Relaxed structures: MgZnO2

Films of MgZnO2 with (11-20) faces were cut to different thicknesses. Each has the bulk's composition, and bare surfaces. Indices refer to the conventional cell of the ordered crystal (R3m). On the cubic axes of the simpler crystal in which Mg and Zn aren't told apart, (11-20) is of the type {110}. The in-plane lattice was held at the bulk's, and all atoms relaxed.

MgZnO2 (R3m), relaxed in PBE (VASP):
{"group": "R3m", "cell": {"a": 3.27, "c": 15.907}, "sites": [["Mg", "3a", 0, 0, 0.0014], ["O", "3a", 0, 0, 0.3733], ["O", "3a", 0, 0, 0.8762], ["Zn", "3a", 0, 0, 0.4991]]}

The (11-20) surface of MgZnO2 (R3m), 4.9 Å film, relaxed in PBE (VASP):
12
Lattice="5.6284 0 0 -1.9003 5.3363 0 0 0 16.2705" pbc="T T F"
O 2.916 1.969 6.499
O -0.927 4.595 6.543
Mg 4.658 2.708 6.628
Zn 2.61 0.137 6.706
O 0.049 1.944 8.135
Zn 1.935 2.653 8.135
O 1.883 4.638 8.135
Mg 3.733 5.298 8.135
Zn 2.61 0.137 9.564
Mg 4.658 2.708 9.643
O -0.927 4.595 9.727
O 2.916 1.969 9.772

The (11-20) surface of MgZnO2 (R3m), 6.5 Å film, relaxed in PBE (VASP):
16
Lattice="5.6284 0 0 -1.9003 5.3363 0 0 0 17.9057" pbc="T T F"
O 2.884 1.97 6.479
Mg 4.615 2.725 6.635
O -0.906 4.605 6.564
Zn 2.642 0.131 6.775
Zn 1.877 2.654 8.046
O 0.001 1.964 8.119
Mg -1.869 5.32 8.113
O 1.903 4.645 8.16
O 2.853 1.977 9.745
Mg -0.919 2.652 9.793
O -0.949 4.632 9.787
Zn 0.927 5.322 9.86
Zn 1.692 2.799 11.131
Mg 5.565 0.057 11.27
O 0.044 1.937 11.342
O 1.934 4.638 11.427

The (11-20) surface of MgZnO2 (R3m), 8.2 Å film, relaxed in PBE (VASP):
20
Lattice="5.6284 0 0 -1.9003 5.3363 0 0 0 19.5409" pbc="T T F"
O 2.889 1.98 6.494
Mg 4.623 2.728 6.638
O -0.924 4.61 6.552
Zn 2.617 0.143 6.746
O 0.012 1.965 8.123
Zn 1.897 2.651 8.091
O 1.885 4.649 8.135
Mg -1.887 5.32 8.111
O 2.855 1.992 9.77
Mg -0.889 2.656 9.77
O -0.983 4.643 9.77
Zn 0.898 5.318 9.77
O 0.012 1.965 11.418
Zn 1.897 2.651 11.45
O 1.885 4.649 11.406
Mg -1.887 5.32 11.43
Zn 2.617 0.143 12.795
Mg 4.623 2.728 12.902
O 2.889 1.98 13.046
O -0.924 4.61 12.989

The (11-20) surface of MgZnO2 (R3m), 9.8 Å film, relaxed in PBE (VASP):
24
Lattice="5.6284 0 0 -1.9003 5.3363 0 0 0 21.1762" pbc="T T F"
O 2.88 1.982 6.487
Mg 4.614 2.732 6.634
O -0.921 4.613 6.557
Zn 2.622 0.145 6.758
O 0.001 1.969 8.119
Zn 1.881 2.659 8.072
O 1.888 4.654 8.146
Mg -1.883 5.325 8.114
O 2.842 1.991 9.752
Mg -0.907 2.659 9.77
O -0.972 4.645 9.772
Zn 0.913 5.315 9.806
O -0.022 1.977 11.404
Zn 1.863 2.647 11.37
O 1.892 4.659 11.424
Mg -1.857 5.327 11.406
O 2.838 1.986 13.03
Mg -0.933 2.657 13.062
O -0.949 4.637 13.057
Zn 0.931 5.327 13.104
Zn 1.671 2.813 14.418
Mg 5.564 0.064 14.542
O 0.029 1.945 14.619
O 1.93 4.65 14.69
